Crystal record: MgBeMn2Te4 (R3m)

This crystal was built from MgHgZn2Te4 (R3m; itself made from ZnTe by substitution) by replacing Zn by Mn, then replacing Hg by Be.

The DFT code relaxed the cell in HSE06, with the DFT code's soft PAW datasets, plane waves to 420 eV, Gaussian smearing of 0.1 eV, and energies, forces and stresses corrected to twice the k-points along each axis by r2SCAN's change. A copy was also relaxed with r2SCAN and the machine-learned potential MACE-MPA-0.

Computing times, on virtual CPUs of a shared AMD EPYC server
Method | k-points | One run
HSE06 | 3×3×3 | 74 s on 2 CPUs
r2SCAN | 10×10×10 | 4.5 min on 2 CPUs
r2SCAN (second run) | 10×10×10 | 2.2 min on 2 CPUs
HSE12s | 4×4×4 | 95 s on 4 CPUs
MACE-MPA-0 | n/a | under 1 s on 1 CPU
PBEsol+DMFT (w2dynamics) | 10×10×10 | not given
One run is the wall time to compute the 8-atom cell from scratch, at fixed geometry with those k-points, plus any analysis of its bands, orbitals and charges, which differs between methods. Semilocal runs correct the energies, forces and stresses of HSE06 and HSE12s for a coarse k-mesh, and a single run's time leaves them out. DMFT's k-points and times are for primitive cells, which can have fewer atoms, and one run covers its bands and all the iterations of its loop.

Spin-orbit coupling is left out of the properties listed below, though the crystal holds Te. The formation energy's elemental references include antiferromagnetic fcc Mn. The HSE06 k-mesh is coarse, which can put its gap about 0.1 eV off. Bulk MgBeMn2Te4 was computed with parallel spins. At its relaxed geometry under PBEsol, the lower of two antiparallel starts ends about 190 meV per magnetic atom lower, so the moment, gap and stability given are not the ground state's.

The crystal is trigonal (R3m). Its primitive cell in POSCAR format:
MgBeMn2Te4
1.0
-4.3857 0 0
2.1929 -3.7981 0
2.1929 1.266 14.6093
Mg Mn Te Be
1 2 4 1
Direct
0.7586 0.8793 0.6378
0.2509 0.1255 0.3764
0.7437 0.3718 0.1155
0.8863 0.9432 0.8295
0.3763 0.1881 0.5644
0.8695 0.4348 0.3043
0.3629 0.6814 0.0443
0.2519 0.6259 0.8778

Property | Method and value
Band gap (eV) | HSE06 gives 1.77, r2SCAN gives 0.84
Formation energy (eV/atom) | HSE06 gives −0.679, r2SCAN gives −0.606, MACE-MPA-0 gives −0.328
Spin moment per atom (μB) | HSE06 gives 1.25, r2SCAN gives 1.25
Volume per atom (Å³) | HSE06 gives 30.42, r2SCAN gives 30.20, MACE-MPA-0 gives 30.76

PBEsol in a DFT program disagrees on the band gap, giving 0.00 eV. Dynamical mean-field theory (PBEsol+DMFT in w2dynamics; U = 6 eV and J = 0.76 eV on Mn d; a static U of 2 eV on Te p) describes the paramagnet at 600 K. Such results depend on U and J, and a gap is typically 0.6 eV off. The paramagnet is an insulator, whose gap is set by a wide band with few states. It has a gap of about 1.7 eV and unscreened d moments of up to 4.8 μB.

At 0 K, PBEsol in a DFT program finds no imaginary vibration at the zone centre.